Relaxed structures: Cd2WMoN4

In Cd2WMoN4, every Mo atom was replaced by V or Nb. Each began in the structure of Cd2WMoN4, and the atoms and the lattice relaxed within its symmetry.

Cd2WMoN4 (P-6m2), relaxed in PBEsol (VASP):
{"group": "P-6m2", "cell": {"a": 2.951, "c": 11.977}, "sites": [["Cd", "2g", 0, 0, 0.2512], ["Mo", "1f", "2/3", "1/3", 0.5], ["N", "2h", "1/3", "2/3", 0.3971], ["N", "2i", "2/3", "1/3", 0.1035], ["W", "1c", "1/3", "2/3", 0]]}

Cd2WMoN4 (P-6m2), relaxed in MS-B86bl (VASP):
{"group": "P-6m2", "cell": {"a": 2.969, "c": 12.145}, "sites": [["Cd", "2g", 0, 0, 0.2511], ["Mo", "1f", "2/3", "1/3", 0.5], ["N", "2h", "1/3", "2/3", 0.398], ["N", "2i", "2/3", "1/3", 0.1023], ["W", "1c", "1/3", "2/3", 0]]}

Cd2WVN4 (P-6m2), spin-polarized, relaxed in PBEsol (VASP):
{"group": "P-6m2", "cell": {"a": 2.945, "c": 11.681}, "sites": [["Cd", "2g", 0, 0, 0.2585], ["N", "2h", "1/3", "2/3", 0.4023], ["N", "2i", "2/3", "1/3", 0.1057], ["V", "1f", "2/3", "1/3", 0.5], ["W", "1c", "1/3", "2/3", 0]]}

Cd2WVN4 (P-6m2), spin-polarized, relaxed in MS-B86bl (VASP):
{"group": "P-6m2", "cell": {"a": 2.961, "c": 11.926}, "sites": [["Cd", "2g", 0, 0, 0.2562], ["N", "2h", "1/3", "2/3", 0.403], ["N", "2i", "2/3", "1/3", 0.1044], ["V", "1f", "2/3", "1/3", 0.5], ["W", "1c", "1/3", "2/3", 0]]}

Cd2WVN4 (P-6m2), spin-polarized, relaxed in AM05 (SIESTA):
{"group": "P-6m2", "cell": {"a": 2.946, "c": 11.622}, "sites": [["Cd", "2g", 0, 0, 0.2584], ["N", "2h", "1/3", "2/3", 0.4016], ["N", "2i", "2/3", "1/3", 0.1063], ["V", "1f", "2/3", "1/3", 0.5], ["W", "1c", "1/3", "2/3", 0]]}

Cd2WNbN4 (P-6m2), relaxed in PBEsol (VASP):
{"group": "P-6m2", "cell": {"a": 3.022, "c": 11.659}, "sites": [["Cd", "2g", 0, 0, 0.254], ["N", "2h", "1/3", "2/3", 0.3931], ["N", "2i", "2/3", "1/3", 0.1048], ["Nb", "1f", "2/3", "1/3", 0.5], ["W", "1c", "1/3", "2/3", 0]]}

Cd2WNbN4 (P-6m2), relaxed in MS-B86bl (VASP):
{"group": "P-6m2", "cell": {"a": 3.04, "c": 11.798}, "sites": [["Cd", "2g", 0, 0, 0.2539], ["N", "2h", "1/3", "2/3", 0.3938], ["N", "2i", "2/3", "1/3", 0.1041], ["Nb", "1f", "2/3", "1/3", 0.5], ["W", "1c", "1/3", "2/3", 0]]}

Cd2WNbN4 (P-6m2), relaxed in AM05 (SIESTA):
{"group": "P-6m2", "cell": {"a": 3.023, "c": 11.625}, "sites": [["Cd", "2g", 0, 0, 0.2534], ["N", "2h", "1/3", "2/3", 0.3924], ["N", "2i", "2/3", "1/3", 0.1052], ["Nb", "1f", "2/3", "1/3", 0.5], ["W", "1c", "1/3", "2/3", 0]]}

Cd2WVN4 (P-6m2), held on the lattice of Cd2WMoN4, spin-polarized, relaxed in r2SCAN (VASP):
{"group": "P-6m2", "cell": {"a": 2.972, "c": 11.917}, "sites": [["Cd", "2g", 0, 0, 0.2561], ["N", "2h", "1/3", "2/3", 0.4023], ["N", "2i", "2/3", "1/3", 0.1051], ["V", "1f", "2/3", "1/3", 0.5], ["W", "1c", "1/3", "2/3", 0]]}

Cd2WVN4 (P-6m2), held on the lattice of Cd2WMoN4, spin-polarized, relaxed in PBEsol (VASP):
{"group": "P-6m2", "cell": {"a": 2.951, "c": 11.976}, "sites": [["Cd", "2g", 0, 0, 0.2582], ["N", "2h", "1/3", "2/3", 0.4047], ["N", "2i", "2/3", "1/3", 0.1031], ["V", "1f", "2/3", "1/3", 0.5], ["W", "1c", "1/3", "2/3", 0]]}

Cd2WVN4 (P-6m2), held on the lattice of Cd2WMoN4, spin-polarized, relaxed in MS-B86bl (VASP):
{"group": "P-6m2", "cell": {"a": 2.969, "c": 12.145}, "sites": [["Cd", "2g", 0, 0, 0.2564], ["N", "2h", "1/3", "2/3", 0.4051], ["N", "2i", "2/3", "1/3", 0.1021], ["V", "1f", "2/3", "1/3", 0.5], ["W", "1c", "1/3", "2/3", 0]]}

Cd2WVN4 (P-6m2), held on the lattice of Cd2WMoN4, spin-polarized, relaxed in AM05 (SIESTA):
{"group": "P-6m2", "cell": {"a": 2.951, "c": 11.907}, "sites": [["Cd", "2g", 0, 0, 0.2583], ["N", "2h", "1/3", "2/3", 0.4037], ["N", "2i", "2/3", "1/3", 0.1038], ["V", "1f", "2/3", "1/3", 0.5], ["W", "1c", "1/3", "2/3", 0]]}
